Relaxed structures: Ta3In

In Ta3In, every Ta atom was replaced by Ti or Mo. Each began in the structure of Ta3In, and the atoms and the lattice relaxed within its symmetry.

Ta3In (P4/mmm), relaxed in SOGGA (VASP):
{"group": "P4/mmm", "cell": {"a": 3.404, "c": 6.298}, "sites": [["In", "1b", 0, 0, 0.5], ["Ta", "1a", 0, 0, 0], ["Ta", "2h", 0.5, 0.5, 0.232]]}

Ti3In (P4/mmm), unstable to distortion according to a learned potential, relaxed in PBEsol (VASP):
{"group": "P4/mmm", "cell": {"a": 3.318, "c": 6.379}, "sites": [["In", "1b", 0, 0, 0.5], ["Ti", "1a", 0, 0, 0], ["Ti", "2h", 0.5, 0.5, 0.228]]}

Ti3In (P4/mmm), unstable to distortion according to a learned potential, relaxed in SOGGA (VASP):
{"group": "P4/mmm", "cell": {"a": 3.304, "c": 6.4}, "sites": [["In", "1b", 0, 0, 0.5], ["Ti", "1a", 0, 0, 0], ["Ti", "2h", 0.5, 0.5, 0.2293]]}

Mo3In (P4/mmm), unstable to distortion according to a learned potential, relaxed in PBEsol (VASP):
{"group": "P4/mmm", "cell": {"a": 3.3, "c": 6.119}, "sites": [["In", "1b", 0, 0, 0.5], ["Mo", "1a", 0, 0, 0], ["Mo", "2h", 0.5, 0.5, 0.2198]]}

Mo3In (P4/mmm), unstable to distortion according to a learned potential, relaxed in SOGGA (VASP):
{"group": "P4/mmm", "cell": {"a": 3.291, "c": 6.096}, "sites": [["In", "1b", 0, 0, 0.5], ["Mo", "1a", 0, 0, 0], ["Mo", "2h", 0.5, 0.5, 0.2208]]}

Mo3In (P4/mmm), held on the lattice of Ta3In, relaxed in r2SCAN (VASP):
{"group": "P4/mmm", "cell": {"a": 3.435, "c": 6.361}, "sites": [["In", "1b", 0, 0, 0.5], ["Mo", "1a", 0, 0, 0], ["Mo", "2h", 0.5, 0.5, 0.2047]]}

Mo3In (P4/mmm), held on the lattice of Ta3In, relaxed in PBEsol (VASP):
{"group": "P4/mmm", "cell": {"a": 3.41, "c": 6.32}, "sites": [["In", "1b", 0, 0, 0.5], ["Mo", "1a", 0, 0, 0], ["Mo", "2h", 0.5, 0.5, 0.2067]]}

Mo3In (P4/mmm), held on the lattice of Ta3In, relaxed in SOGGA (VASP):
{"group": "P4/mmm", "cell": {"a": 3.404, "c": 6.298}, "sites": [["In", "1b", 0, 0, 0.5], ["Mo", "1a", 0, 0, 0], ["Mo", "2h", 0.5, 0.5, 0.2081]]}
